Relaxed structures: Mg3WO6

The amount of S in Mg3WO6 was varied, by putting it in place of one O atom (site 1 of 2) in cells of 40 and 20 atoms. In each cell the atoms and the lattice relaxed.

Mg3WO6 (R-3), relaxed in HSE06:
{"group": "R-3", "cell": {"a": 8.611, "c": 10.168}, "sites": [["Mg", "18f", 0.0421, 0.2696, 0.2082], ["O", "18f", 0.021, 0.1857, 0.8866], ["O", "18f", 0.0261, 0.1975, 0.3978], ["W", "3a", 0, 0, 0], ["W", "3b", 0, 0, 0.5]]}

S substituting for O (site 1 of 2) in Mg3WO6 (R-3), 8.33% S, relaxed in HSE06:
20
Lattice="4.3592 2.4429 3.5363 -4.2238 2.6028 3.247 0.2062 -5.4787 3.7102" pbc="T T T"
W -3.998 2.357 3.353
O -0.89 -1.05 3.929
O 1.715 -0.36 4.244
O -0.297 1.517 4.248
Mg 0.986 3.166 4.341
O -3.36 1.1 4.507
Mg -2.743 -0.942 4.748
Mg 2.004 -2.501 4.765
O 2.93 2.479 4.751
O 1.269 -4.394 5.011
W 0.096 -0.166 5.218
Mg -1.898 2.188 5.573
Mg 2.883 0.749 5.709
O -2.416 -3.031 5.796
O -0.504 3.621 5.804
Mg -0.483 -3.729 5.98
O 0.53 -1.901 6.114
S 3.721 -1.44 6.163
O -1.546 0.024 6.172
O 1.023 0.804 6.508

S substituting for O (site 1 of 2) in Mg3WO6 (R-3), 8.33% S, relaxed in PBEsol:
20
Lattice="4.3599 2.4552 3.5451 -4.204 2.6012 3.24 0.2035 -5.486 3.7088" pbc="T T T"
W -3.985 2.359 3.347
O -0.868 -1.054 3.909
O 1.749 -0.35 4.25
O -0.288 1.527 4.244
O -3.356 1.077 4.502
Mg 2.02 -2.507 4.783
Mg -2.726 -0.969 4.76
O 2.924 2.497 4.765
O 1.283 -4.408 5.019
W 0.11 -0.161 5.213
Mg -1.882 2.18 5.561
Mg 2.892 0.754 5.7
O -2.404 -3.017 5.768
O -0.497 3.635 5.788
Mg -0.48 -3.731 5.971
O 0.536 -1.907 6.111
S 3.709 -1.424 6.207
O -1.545 0.018 6.171
O 1.026 0.807 6.528
Mg 1.2 -2.292 8.044

S substituting for O (site 1 of 2) in Mg3WO6 (R-3), 8.33% S, relaxed in r2SCAN:
20
Lattice="4.3617 2.4467 3.5425 -4.2142 2.6042 3.2398 0.2101 -5.4849 3.7103" pbc="T T T"
W -3.989 2.36 3.346
O -0.878 -1.053 3.914
O 1.738 -0.355 4.247
O -0.296 1.521 4.242
Mg 0.991 3.176 4.339
O -3.351 1.089 4.502
Mg -2.732 -0.955 4.749
Mg 2.012 -2.503 4.776
O 2.929 2.482 4.764
O 1.286 -4.404 5.026
W 0.102 -0.163 5.215
Mg -1.891 2.189 5.565
Mg 2.89 0.746 5.704
O -2.401 -3.019 5.774
O -0.49 3.618 5.795
Mg -0.478 -3.732 5.975
O 0.536 -1.907 6.114
S 3.722 -1.438 6.186
O -1.547 0.018 6.172
O 1.029 0.812 6.515
